Relaxed structures from a DFT study of P on Al's site in Al2O3 (R-3c); P relaxed off the site

They can include metastable forms, forms that only their symmetry keeps from distorting, and reference structures, such as a clean host or a free molecule. Many lattices were held, and may come from another functional.

A supercell with the defect (31 Al, 48 O and 1 P atoms, charge -2), relaxed in r2SCAN:
80
Lattice="-4.7539 -8.2341 0 -9.5079 0 0 -4.7539 -2.7447 -8.6536" pbc="T T T"
Al -9.521 -8.159 -8.451
Al -7.188 -4.165 -8.45
Al -11.814 -4.143 -8.451
Al -14.262 -8.234 -8.402
O -13.391 -9.58 -7.568
O -8.451 -9.369 -7.625
O -11.152 -8.351 -7.566
O -15.862 -8.311 -7.569
O -13.53 -6.808 -7.568
O -8.762 -6.72 -7.579
O -10.948 -5.521 -7.579
O -6.207 -5.483 -7.566
O -13.399 -4.467 -7.626
O -8.814 -4.226 -7.578
P -4.753 -2.745 -7.583
O -11.165 -2.632 -7.566
O -6.675 -2.631 -7.624
Al -11.902 -6.879 -6.71
Al -7.107 -6.869 -6.71
Al -9.513 -2.721 -6.71
Al -9.508 -5.49 -6.252
Al -16.686 -9.637 -6.21
Al -11.836 -9.631 -6.21
Al -14.265 -5.434 -6.211
O -14.988 -9.711 -5.387
O -12.622 -8.126 -5.387
O -7.859 -8.107 -5.401
O -15.176 -6.868 -5.387
O -10.427 -6.85 -5.407
O -12.599 -5.611 -5.401
O -7.87 -5.607 -5.408
O -10.227 -4.015 -5.408
O -8.066 -2.753 -5.4
O -10.328 -9.623 -5.276
O -5.519 -4.134 -5.276
O -12.676 -2.713 -5.275
Al -9.516 -8.227 -4.555
Al -11.875 -4.115 -4.556
Al -7.134 -4.127 -4.556
Al -14.262 -8.234 -4.464
Al -4.754 -2.745 -4.324
Al -11.897 -6.862 -4.079
Al -7.124 -6.872 -4.079
Al -9.503 -2.734 -4.078
O -11.143 -5.381 -3.25
O -8.598 -4.127 -3.251
O -3.823 -4.112 -3.253
O -6.403 -2.866 -3.253
O -4.035 -1.253 -3.253
O -10.965 -8.191 -3.205
O -6.224 -8.231 -3.227
O -13.524 -6.962 -3.227
O -8.782 -6.958 -3.249
O -6.439 -5.398 -3.206
O -11.12 -2.875 -3.205
O -8.776 -1.273 -3.227
Al -4.75 -5.482 -2.453
Al -7.126 -1.379 -2.453
Al -2.385 -1.373 -2.453
Al -9.508 -5.49 -2.403
Al -9.511 -8.25 -1.953
Al -11.896 -4.106 -1.953
Al -7.115 -4.113 -1.953
Al -14.262 -8.235 -1.533
O -7.878 -8.35 -1.125
O -12.488 -8.339 -1.105
O -10.213 -6.751 -1.085
O -5.552 -6.647 -1.107
O -12.798 -5.47 -1.126
O -8.064 -5.47 -1.084
O -10.246 -4.251 -1.085
O -5.479 -4.201 -1.085
O -7.846 -2.651 -1.127
O -3.131 -2.647 -1.084
O -10.484 -1.485 -1.106
O -5.651 -1.389 -1.085
Al -11.838 -6.804 -0.243
Al -7.204 -6.85 -0.242
Al -9.482 -2.815 -0.243
Al -4.754 -2.745 -0.243

A supercell with the defect (63 Al, 96 O and 1 P atoms, charge -2), relaxed in r2SCAN:
160
Lattice="9.5079 -5.4894 -4.3268 0 10.9788 -4.3268 9.5079 5.4894 4.3268" pbc="T T T"
P 9.508 5.489 -7.588
Al 9.501 2.829 -6.214
Al 7.207 6.826 -6.214
Al 11.815 6.813 -6.214
O 8.783 -1.432 -5.421
O 8.582 1.381 -5.413
O 11.171 2.624 -5.407
O 6.195 5.482 -5.407
O 13.529 6.741 -5.413
O 6.413 8.345 -5.413
O 15.865 8.322 -5.421
O 11.158 8.362 -5.407
O 3.876 9.578 -5.421
O 8.742 4.108 -5.258
O 11.087 5.516 -5.258
O 8.695 6.844 -5.257
Al 9.513 0.042 -4.576
Al 4.788 8.208 -4.576
Al 14.222 8.217 -4.576
Al 7.129 4.111 -4.536
Al 11.891 4.118 -4.536
Al 9.504 8.239 -4.536
Al 9.508 5.489 -4.29
Al 9.493 -2.654 -4.127
Al 7.132 1.376 -4.08
Al 11.887 1.38 -4.095
Al 4.759 5.484 -4.095
Al 14.258 5.489 -4.08
Al 16.568 9.548 -4.127
Al 2.463 9.574 -4.127
Al 7.133 9.604 -4.08
Al 11.877 9.605 -4.095
O 10.569 -3.877 -3.308
O 5.493 -1.253 -3.252
O 10.241 -1.216 -3.257
O 12.803 0 -3.255
O 10.233 1.281 -3.252
O 3.119 2.859 -3.255
O 3.106 5.38 -3.255
O 17.355 5.383 -3.252
O 5.501 6.965 -3.252
O 3.334 8.207 -3.257
O 12.789 8.222 -3.252
O 0.866 9.254 -3.308
O 14.948 9.477 -3.257
O 12.614 11.088 -3.255
O 17.089 11.091 -3.308
O 5.676 12.338 -3.252
O 7.867 -2.86 -3.246
O 8.049 -0.001 -3.244
O 5.484 1.261 -3.246
O 7.827 2.821 -3.18
O 12.62 2.849 -3.246
O 5.665 4.114 -3.246
O 10.445 4.12 -3.223
O 15.181 4.119 -3.246
O 7.854 5.362 -3.223
O 12.659 5.368 -3.18
O 10.225 6.985 -3.223
O 14.992 6.971 -3.244
O 17.559 8.242 -3.246
O 8.037 8.279 -3.18
O 5.482 9.498 -3.244
O 10.238 9.505 -3.246
O 3.098 11.085 -3.246
O 7.858 11.088 -3.246
Al 7.138 -1.387 -2.394
Al 11.889 -1.391 -2.413
Al 4.763 2.749 -2.408
Al 9.507 2.775 -2.407
Al 14.254 2.75 -2.408
Al 7.158 6.847 -2.407
Al 11.858 6.846 -2.407
Al 2.359 6.867 -2.413
Al 16.648 6.875 -2.394
Al 4.738 10.98 -2.394
Al 9.507 10.969 -2.408
Al 14.276 10.992 -2.413
Al 4.763 -0.007 -1.936
Al 9.51 0.011 -1.928
Al 14.248 0 -1.947
Al 2.383 4.129 -1.947
Al 7.156 4.128 -1.914
Al 11.863 4.133 -1.914
Al 16.641 4.128 -1.936
Al 4.763 8.227 -1.928
Al 9.505 8.207 -1.914
Al 14.251 8.23 -1.928
Al 7.12 12.347 -1.936
Al 11.892 12.339 -1.947
O 8.591 -1.354 -1.074
O 13.335 -1.368 -1.087
O 1.787 -0.1 -1.113
O 6.405 -0.11 -1.084
O 11.159 -0.105 -1.092
O 15.882 -0.119 -1.129
O 4.056 1.49 -1.095
O 8.787 1.481 -1.076
O 13.524 1.484 -1.101
O 18.209 1.597 -1.113
O 10.967 2.739 -1.082
O 1.464 2.773 -1.129
O 6.216 2.752 -1.073
O 15.697 2.768 -1.095
O 4.031 4.014 -1.101
O 13.525 4.007 -1.073
O 1.656 5.604 -1.087
O 6.397 5.6 -1.082
O 15.908 5.602 -1.085
O 3.837 6.857 -1.092
O 13.339 6.87 -1.076
O 6.397 8.117 -1.076
O 11.16 8.128 -1.082
O 15.892 8.117 -1.073
O 4.04 9.704 -1.074
O 8.783 9.709 -1.073
O 13.528 9.716 -1.092
O 6.21 10.976 -1.085
O 10.968 10.97 -1.101
O 8.77 12.21 -1.095
O 13.533 12.232 -1.087
O 11.178 13.814 -1.129
O 8.528 14.971 -1.113
O 8.785 4.009 -1.048
O 11.152 5.604 -1.048
O 8.587 6.856 -1.048
Al 11.882 1.371 -0.253
Al 4.754 5.493 -0.253
Al 11.887 9.604 -0.253
Al 2.437 1.44 -0.244
Al 7.141 1.368 -0.248
Al 16.55 1.39 -0.244
Al 14.26 5.5 -0.248
Al 7.123 9.6 -0.248
Al 9.537 13.638 -0.244
Al 9.508 5.489 -0.112
Al 4.791 2.755 0.235
Al 9.511 2.75 0.242
Al 14.235 2.771 0.235
Al 7.134 6.857 0.242
Al 11.879 6.861 0.242
Al 9.498 10.942 0.235
O 10.424 1.359 1.071
O 15.116 1.421 1.071
O 7.846 2.619 1.071
O 12.602 2.634 1.062
O 3.18 2.667 1.071
O 5.488 4.237 1.062
O 10.234 4.203 1.099
O 8.031 5.504 1.099
O 12.825 5.485 1.071
O 5.473 6.761 1.071
O 10.259 6.762 1.099
O 7.853 8.364 1.071
O 10.433 9.597 1.062
O 10.227 12.381 1.071
Al 7.142 4.131 1.888
Al 11.868 4.12 1.888
Al 9.514 8.218 1.888
Al 9.508 5.489 2.85

A supercell with the defect (31 Al, 48 O and 1 P atoms, charge -2), relaxed in HSE06:
80
Lattice="-4.7509 -8.2288 0 -9.5018 0 0 -4.7509 -2.7429 -8.6486" pbc="T T T"
Al -14.253 -8.229 -8.398
Al -9.515 -8.154 -8.448
Al -7.184 -4.162 -8.448
Al -11.807 -4.141 -8.448
O -13.381 -9.574 -7.566
O -8.449 -9.37 -7.627
O -15.853 -8.307 -7.567
O -11.145 -8.344 -7.564
O -13.522 -6.802 -7.567
O -8.757 -6.715 -7.578
O -10.941 -5.517 -7.578
O -6.203 -5.479 -7.565
O -13.395 -4.457 -7.627
O -8.808 -4.223 -7.577
P -4.75 -2.743 -7.58
O -11.157 -2.631 -7.565
O -6.663 -2.629 -7.626
Al -11.895 -6.874 -6.71
Al -7.103 -6.865 -6.71
Al -9.507 -2.719 -6.709
Al -9.502 -5.486 -6.251
Al -16.675 -9.631 -6.209
Al -11.829 -9.624 -6.208
Al -14.257 -5.432 -6.21
O -14.978 -9.705 -5.387
O -12.613 -8.12 -5.387
O -7.856 -8.103 -5.403
O -15.168 -6.864 -5.387
O -10.421 -6.845 -5.407
O -12.591 -5.606 -5.402
O -7.865 -5.604 -5.408
O -10.22 -4.012 -5.408
O -8.06 -2.752 -5.402
O -10.321 -9.617 -5.277
O -5.516 -4.131 -5.278
O -12.669 -2.712 -5.276
Al -9.511 -8.222 -4.557
Al -11.867 -4.112 -4.557
Al -7.129 -4.126 -4.557
Al -14.253 -8.229 -4.46
Al -4.751 -2.744 -4.328
Al -11.89 -6.857 -4.079
Al -7.12 -6.868 -4.079
Al -9.496 -2.731 -4.079
O -8.777 -6.953 -3.251
O -11.136 -5.377 -3.252
O -8.593 -4.125 -3.252
O -3.82 -4.109 -3.255
O -6.4 -2.865 -3.255
O -4.033 -1.252 -3.255
O -10.958 -8.186 -3.206
O -6.222 -8.225 -3.23
O -13.514 -6.956 -3.23
O -6.435 -5.395 -3.207
O -11.112 -2.873 -3.206
O -8.77 -1.273 -3.23
Al -4.746 -5.479 -2.458
Al -7.123 -1.379 -2.458
Al -2.384 -1.371 -2.458
Al -9.502 -5.486 -2.405
Al -9.506 -8.245 -1.954
Al -11.889 -4.102 -1.954
Al -7.11 -4.11 -1.955
Al -14.253 -8.229 -1.512
O -12.481 -8.334 -1.106
O -7.874 -8.345 -1.128
O -10.206 -6.746 -1.087
O -5.548 -6.644 -1.107
O -12.79 -5.467 -1.129
O -8.059 -5.467 -1.087
O -10.239 -4.248 -1.087
O -5.475 -4.199 -1.088
O -7.841 -2.649 -1.129
O -3.129 -2.644 -1.087
O -10.477 -1.483 -1.107
O -5.648 -1.388 -1.087
Al -11.83 -6.798 -0.245
Al -7.201 -6.846 -0.245
Al -9.475 -2.814 -0.246
Al -4.751 -2.743 -0.248

A supercell with the defect (31 Al, 48 O and 1 P atoms, charge -2), relaxed in PBEsol:
80
Lattice="-4.7727 -8.2666 0 -9.5455 0 0 -4.7727 -2.7555 -8.6721" pbc="T T T"
Al -9.56 -8.195 -8.47
Al -11.863 -4.156 -8.47
Al -7.213 -4.181 -8.469
Al -14.318 -8.267 -8.419
O -13.44 -9.616 -7.584
O -8.483 -9.405 -7.638
O -11.198 -8.384 -7.586
O -15.926 -8.348 -7.585
O -13.587 -6.831 -7.584
O -8.799 -6.746 -7.598
O -10.991 -5.541 -7.599
O -6.23 -5.507 -7.587
O -13.452 -4.485 -7.639
O -8.848 -4.244 -7.598
P -4.771 -2.756 -7.596
O -11.208 -2.639 -7.586
O -6.702 -2.641 -7.636
Al -11.949 -6.904 -6.73
Al -7.137 -6.897 -6.731
Al -9.55 -2.732 -6.73
Al -9.546 -5.511 -6.267
Al -16.75 -9.674 -6.225
Al -11.885 -9.667 -6.224
Al -14.322 -5.459 -6.226
O -15.046 -9.75 -5.4
O -12.671 -8.157 -5.4
O -7.888 -8.138 -5.413
O -15.238 -6.896 -5.4
O -10.47 -6.877 -5.422
O -12.648 -5.636 -5.413
O -7.9 -5.631 -5.423
O -10.267 -4.029 -5.423
O -8.101 -2.763 -5.412
O -10.366 -9.664 -5.297
O -5.541 -4.147 -5.298
O -12.73 -2.726 -5.296
Al -9.554 -8.26 -4.572
Al -11.922 -4.131 -4.572
Al -7.162 -4.144 -4.572
Al -14.318 -8.266 -4.48
Al -4.773 -2.756 -4.338
Al -11.944 -6.889 -4.087
Al -7.152 -6.899 -4.087
Al -9.54 -2.744 -4.086
O -8.817 -6.987 -3.259
O -11.189 -5.401 -3.26
O -8.631 -4.143 -3.26
O -3.838 -4.126 -3.266
O -6.427 -2.879 -3.266
O -4.054 -1.258 -3.266
O -6.244 -8.262 -3.232
O -11.005 -8.223 -3.216
O -13.579 -6.994 -3.232
O -6.467 -5.417 -3.217
O -11.164 -2.889 -3.216
O -8.814 -1.274 -3.231
Al -4.77 -5.501 -2.465
Al -7.151 -1.386 -2.465
Al -2.396 -1.38 -2.465
Al -9.545 -5.511 -2.413
Al -9.548 -8.282 -1.956
Al -11.943 -4.122 -1.957
Al -7.144 -4.129 -1.957
Al -14.318 -8.267 -1.55
O -12.534 -8.374 -1.112
O -7.907 -8.386 -1.13
O -10.252 -6.776 -1.089
O -5.575 -6.67 -1.114
O -12.852 -5.493 -1.131
O -8.098 -5.491 -1.088
O -10.286 -4.271 -1.089
O -5.5 -4.218 -1.093
O -7.876 -2.658 -1.132
O -3.144 -2.656 -1.092
O -10.528 -1.494 -1.114
O -5.674 -1.395 -1.092
Al -9.519 -2.824 -0.25
Al -7.23 -6.878 -0.248
Al -11.887 -6.832 -0.249
Al -4.773 -2.756 -0.25
